Relaxed structures: TaMoW2CN3

In TaMoW2CN3, every W atom was replaced by Ti, V or Cr. Each began in the structure of TaMoW2CN3, and the atoms and the lattice relaxed within its symmetry.

TaTi2MoCN3 (P3m1), held on the lattice of TaMoW2CN3, spin-polarized, relaxed in PBE:
{"group": "P3m1", "cell": {"a": 2.891, "c": 11.581}, "sites": [["C", "1a", 0, 0, 0.8737], ["Mo", "1b", "1/3", "2/3", 0.4997], ["N", "1a", 0, 0, 0.6224], ["N", "1c", "2/3", "1/3", 0.1294], ["N", "1c", "2/3", "1/3", 0.3721], ["Ta", "1b", "1/3", "2/3", 0.0004], ["Ti", "1b", "1/3", "2/3", 0.2526], ["Ti", "1b", "1/3", "2/3", 0.7496]]}
